Ag4CdHgSi2Se2Te6 (Cm)

Ag4CdHgSi2Se2Te6 was modelled from Ag2CdSiSeTe3 (Cm) by rearranging the Se and Te atoms into a pattern of space group P1, then replacing 50% of the Cd by Hg in an ordered pattern.

We optimised the atoms and lattice with plane-wave HSE06 in VASP, keeping the symmetry. For comparison we relaxed it with r2SCAN (VASP).

Computing times, on virtual CPUs of a shared Intel Xeon server
Method | k-points | One run
HSE06 (VASP) | 2×2×2 | 6.3 min on 8 CPUs
r2SCAN (VASP) | 4×4×3 | 3.8 min on 4 CPUs
TASK (VASP) | 4×4×3 | 5.9 min on 2 CPUs
revM11 (VASP) | 2×2×2 | 4.1 min on 16 CPUs
One run is the wall time to compute the 16-atom cell from scratch, at fixed geometry with those k-points, plus any analysis of its bands, orbitals and charges, which differs between methods. Semilocal runs correct the energies, forces and stresses of HSE06 (VASP) for a coarse k-mesh, and a single run's time leaves them out.

Spin-orbit coupling is left out of the properties listed below, though the crystal holds Hg and Te. The HSE06 k-mesh is coarse, which can put its gap about 0.05 eV off.

Method | Band gap (eV) | Formation energy (eV/atom) | Volume per atom (Å³)
HSE06 | 0.84 | −0.280 | 30.16
r2SCAN | 0.42 | −0.221 | 29.99

revM11 typically makes a semiconductor's gap 4.3 eV too wide. The hybrid revM11 in the program VASP disagrees on the band gap, giving 4.91 eV. Local-orbital LDA in the program SIESTA disagrees on the band gap, giving 0.02 eV.

At 0 K, the machine-learned potential MACE-MPA-0+D3(BJ) finds no imaginary vibration at the zone centre.

The crystal is monoclinic (Cm). Its primitive cell in extended XYZ format, in Å:
16
Lattice="-4.4336 0.04 -6.2652 4.3683 0.0399 -6.3109 0.0002 -8.7193 0.0576" pbc="T T T"
Si -2.193 -4.241 -3.087
Si -2.225 -8.545 -9.358
Te -0.242 0.044 -10.975
Te -0.231 -4.374 -4.677
Te 0.198 -4.334 -10.968
Te 0.209 0.004 -4.689
Te -2.217 -1.849 -7.878
Te 2.184 -6.22 -7.866
Ag 0.109 -2.206 -6.387
Ag -4.266 -6.591 -6.37
Ag -0.153 -6.591 -6.391
Ag 4.274 -2.206 -6.408
Hg 2.208 -4.232 -3.249
Cd -2.193 0.008 -3.153
Se 2.183 -2.339 -8.06
Se -2.218 -6.677 -8.049